Relaxed structures: FeSbSe

In FeSbSe, a fraction x of the Se atoms was replaced by S. Every composition used one cell of 12 atoms with 4 of these sites, and the atoms and the lattice relaxed.

FeSbSe (P21/c), relaxed in HSE06 (VASP):
{"group": "P2_1/c", "cell": {"a": 6.145, "b": 6.098, "c": 6.151, "beta": 113.79}, "sites": [["Fe", "4e", 0.2083, 0.5092, 0.7005], ["Sb", "4e", 0.3554, 0.1364, 0.6257], ["Se", "4e", 0.1475, 0.6349, 0.3255]]}

Fe4Sb4Se3S (P1), relaxed in PBEsol (VASP):
12
Lattice="6.1163 -0.0202 0.0127 -0.0197 5.989 0.0171 -2.4737 0.0243 5.6006" pbc="T T T"
Sb 1.828 2.188 0.733
Se 4.785 0.828 0.976
Fe 0.731 5.875 1.167
Fe 4.141 2.951 1.691
S 0.044 3.84 1.86
Sb 2.976 5.139 2.124
Sb 0.641 0.848 3.508
Se 3.568 2.152 3.778
Fe -0.446 3.083 3.889
Fe 2.872 0.058 4.484
Se -1.167 5.159 4.656
Sb 1.766 3.838 4.917

Fe2Sb2SeS (P-1), relaxed in PBEsol (VASP):
{"group": "P-1", "cell": {"a": 5.942, "b": 6.069, "c": 6.07, "alpha": 66.61, "beta": 89.05, "gamma": 89.21}, "sites": [["Fe", "2i", 0.019, 0.2043, 0.795], ["Fe", "2i", 0.4909, 0.2012, 0.3067], ["S", "2i", 0.3597, 0.1403, 0.6696], ["Sb", "2i", 0.1416, 0.64, 0.6253], ["Sb", "2i", 0.3666, 0.6498, 0.1295], ["Se", "2i", 0.1413, 0.1484, 0.1713]]}

Fe2Sb2SeS (P-1), relaxed in r2SCAN (VASP):
{"group": "P-1", "cell": {"a": 6.004, "b": 6.107, "c": 6.111, "alpha": 67.16, "beta": 89.31, "gamma": 89.13}, "sites": [["Fe", "2i", 0.0175, 0.7947, 0.2059], ["Fe", "2i", 0.4914, 0.3059, 0.202], ["S", "2i", 0.3634, 0.6703, 0.1406], ["Sb", "2i", 0.1396, 0.6249, 0.6408], ["Sb", "2i", 0.368, 0.1295, 0.6492], ["Se", "2i", 0.1384, 0.1721, 0.1477]]}

Fe4Sb4SeS3 (P1), relaxed in PBEsol (VASP):
12
Lattice="6.0201 -0.0213 0.0501 -0.0208 5.8953 0.017 -2.4002 0.0246 5.511" pbc="T T T"
Sb 1.796 2.153 0.741
S 4.74 0.818 0.985
Fe 0.672 5.808 1.158
Fe 4.084 2.828 1.718
S 0.044 3.776 1.837
Sb 2.982 5.098 2.083
Sb 0.653 0.837 3.473
S 3.556 2.113 3.741
Fe -0.471 3.012 3.839
Fe 2.859 0.131 4.469
Se -1.128 5.079 4.591
Sb 1.808 3.738 4.833

Fe4Sb4SeS3 (P1), relaxed in r2SCAN (VASP):
12
Lattice="6.0624 -0.0194 0.0793 -0.0187 5.9571 0.0175 -2.3907 0.0244 5.5581" pbc="T T T"
Sb 1.815 2.186 0.756
S 4.776 0.801 1.024
Fe 0.695 5.876 1.173
Fe 4.116 2.871 1.754
S 0.057 3.795 1.852
Sb 3.015 5.163 2.124
Sb 0.673 0.837 3.51
S 3.597 2.159 3.803
Fe -0.451 3.042 3.881
Fe 2.895 0.126 4.527
Se -1.114 5.148 4.629
Sb 1.842 3.769 4.896

FeSbS (P21/c), relaxed in HSE06 (VASP):
{"group": "P2_1/c", "cell": {"a": 5.956, "b": 5.908, "c": 5.941, "beta": 112.48}, "sites": [["Fe", "4e", 0.1986, 0.5165, 0.6961], ["S", "4e", 0.1432, 0.6337, 0.3267], ["Sb", "4e", 0.351, 0.1309, 0.6304]]}
